Relaxed structures: MoVS3Se

One point defect at a time was put into MoVS3Se: Se-on-S antisite (site 3 of 3); V vacancy (next to 2 S and 4 Se); Cu interstitial. The perfect cell has 24 atoms. Its lattice was held, and the atoms relaxed.

MoVS3Se (Pmm2), relaxed in r2SCAN+D3(BJ):
{"group": "Pmm2", "cell": {"a": 3.202, "b": 12.195, "c": 5.556}, "sites": [["Mo", "1c", 0.5, 0, 0.6801], ["Mo", "1d", 0.5, 0.5, 0.3349], ["S", "2g", 0, 0.1262, 0.839], ["S", "2g", 0, 0.3771, 0.1602], ["S", "2h", 0.5, 0.3786, 0.6734], ["Se", "2h", 0.5, 0.1307, 0.3285], ["V", "1a", 0, 0, 0.1525], ["V", "1b", 0, 0.5, 0.8303]]}

MoVS3Se (Pmm2), relaxed in rVV10:
{"group": "Pmm2", "cell": {"a": 3.25, "b": 12.315, "c": 5.639}, "sites": [["Mo", "1a", 0, 0, 0.6804], ["Mo", "1b", 0, 0.5, 0.334], ["S", "2g", 0, 0.3781, 0.6725], ["S", "2h", 0.5, 0.1267, 0.8394], ["S", "2h", 0.5, 0.3765, 0.1597], ["Se", "2g", 0, 0.1322, 0.3292], ["V", "1c", 0.5, 0, 0.1537], ["V", "1d", 0.5, 0.5, 0.8302]]}

A neutral Se-on-S antisite (site 3 of 3) in MoVS3Se (Pmm2), 24-atom cell, relaxed in r2SCAN+D3(BJ):
24
Lattice="-6.4039 0 0 3.2019 0 5.5556 0 12.1951 0" pbc="T T T"
S -3.202 1.514 0.897
Se 0 1.669 0.906
V -3.202 6.113 0.935
V 0 6.111 0.936
S -3.202 10.616 0.896
S 0 10.663 0.901
S -4.801 4.635 1.809
S -1.603 4.635 1.809
S -4.804 7.593 1.809
S -1.6 7.593 1.809
Mo -4.781 12.165 1.791
Mo -1.623 12.165 1.791
Se -1.6 1.565 3.739
Se 1.6 1.565 3.739
Mo -1.6 6.113 3.69
Mo 1.6 6.113 3.69
Se -1.601 10.567 3.735
Se 1.601 10.567 3.735
S -3.202 4.617 4.658
S 0 4.613 4.66
S -3.202 7.61 4.66
S 0 7.61 4.66
V -3.202 12.16 4.688
V 0 12.16 4.721

A neutral Se-on-S antisite (site 3 of 3) in MoVS3Se (Pmm2), 24-atom cell, relaxed in rVV10:
24
Lattice="-6.5001 0 0 3.2501 0 5.6388 0 12.3149 0" pbc="T T T"
S -3.25 1.537 0.909
Se 0 1.709 0.917
V -3.25 6.169 0.95
S -3.25 10.718 0.908
S 0 10.763 0.911
V 0 6.167 0.951
S -4.874 4.671 1.84
S -1.627 4.671 1.84
S -4.876 7.67 1.841
S -1.624 7.67 1.841
Mo -4.855 12.287 1.815
Mo -1.645 12.287 1.815
Se -1.623 1.601 3.792
Se 1.623 1.601 3.792
Mo -1.623 6.169 3.75
Mo 1.624 6.169 3.75
Se -1.625 10.656 3.787
Se 1.625 10.656 3.787
S 0 4.646 4.733
S -3.25 4.651 4.73
S -3.25 7.689 4.733
S 0 7.689 4.732
V -3.25 12.281 4.756
V 0 12.282 4.786

A neutral V vacancy (next to 2 S and 4 Se) in MoVS3Se (Pmm2), 24-atom cell, relaxed in r2SCAN+D3(BJ):
{"group": "Amm2", "cell": {"a": 12.195, "b": 6.404, "c": 11.111}, "sites": [["Mo", "4d", 0, 0.241, 0.6594], ["Mo", "4e", 0.5, 0.2498, 0.336], ["S", "4c", 0.1234, 0, 0.0789], ["S", "4c", 0.1261, 0, 0.5793], ["S", "4c", 0.3772, 0, 0.4234], ["S", "4c", 0.3775, 0, 0.9237], ["S", "8f", 0.3787, 0.25, 0.1667], ["Se", "8f", 0.1345, 0.2378, 0.8298], ["V", "2a", 0, 0, 0.9132], ["V", "2b", 0.5, 0, 0.0885], ["V", "2b", 0.5, 0, 0.588]]}

A neutral V vacancy (next to 2 S and 4 Se) in MoVS3Se (Pmm2), 24-atom cell, relaxed in rVV10:
{"group": "Amm2", "cell": {"a": 12.315, "b": 6.5, "c": 11.278}, "sites": [["Mo", "4d", 0, 0.2431, 0.6579], ["Mo", "4e", 0.5, 0.2498, 0.3365], ["S", "4c", 0.1242, 0, 0.0771], ["S", "4c", 0.1273, 0, 0.5809], ["S", "4c", 0.3766, 0, 0.4238], ["S", "4c", 0.3768, 0, 0.9239], ["S", "8f", 0.3782, 0.2498, 0.1671], ["Se", "8f", 0.1347, 0.2433, 0.8298], ["V", "2a", 0, 0, 0.9122], ["V", "2b", 0.5, 0, 0.0886], ["V", "2b", 0.5, 0, 0.5883]]}

A neutral Cu interstitial in MoVS3Se (Pmm2), 24-atom cell, relaxed in r2SCAN+D3(BJ):
25
Lattice="-6.4039 0 0 3.2019 0 5.5556 0 12.1951 0" pbc="T T T"
S -3.202 1.577 0.964
S 0 1.627 0.958
V -3.202 6.043 1.005
V 0 6.029 0.983
Cu -3.202 8.713 1.034
S 0 10.737 0.966
S -3.202 10.845 0.966
Mo -4.853 0.095 1.892
Mo -1.551 0.095 1.892
S -4.797 4.567 1.885
S -1.607 4.567 1.885
S -4.855 7.516 1.914
S -1.549 7.516 1.914
Se -1.608 1.697 3.812
Se 1.608 1.697 3.812
Mo -1.618 6.034 3.784
Mo 1.618 6.034 3.784
Se -1.601 10.659 3.805
Se 1.601 10.659 3.805
V 0 0.095 4.701
S -3.202 4.526 4.74
S 0 4.548 4.747
S -3.202 7.546 4.739
S 0 7.542 4.68
V -3.202 0.079 4.755

A neutral Cu interstitial in MoVS3Se (Pmm2), 24-atom cell, relaxed in rVV10:
25
Lattice="-6.5001 0 0 3.2501 0 5.6388 0 12.3149 0" pbc="T T T"
S -3.25 1.606 0.978
S 0 1.655 0.97
V -3.25 6.097 1.021
V 0 6.08 0.997
S 0 10.84 0.98
S -3.25 10.959 0.978
Cu -3.25 8.803 1.058
Mo -4.927 0.103 1.919
Mo -1.573 0.103 1.919
S -4.869 4.599 1.917
S -1.631 4.599 1.917
S -4.934 7.59 1.947
S -1.566 7.59 1.947
Mo -1.644 6.087 3.843
Mo 1.644 6.087 3.843
Se -1.632 1.734 3.866
Se 1.632 1.734 3.866
Se -1.625 10.751 3.857
Se 1.625 10.751 3.857
S 0 7.618 4.747
V -3.25 0.083 4.825
V 0 0.102 4.766
S -3.25 4.557 4.812
S 0 4.581 4.82
S -3.25 7.622 4.811
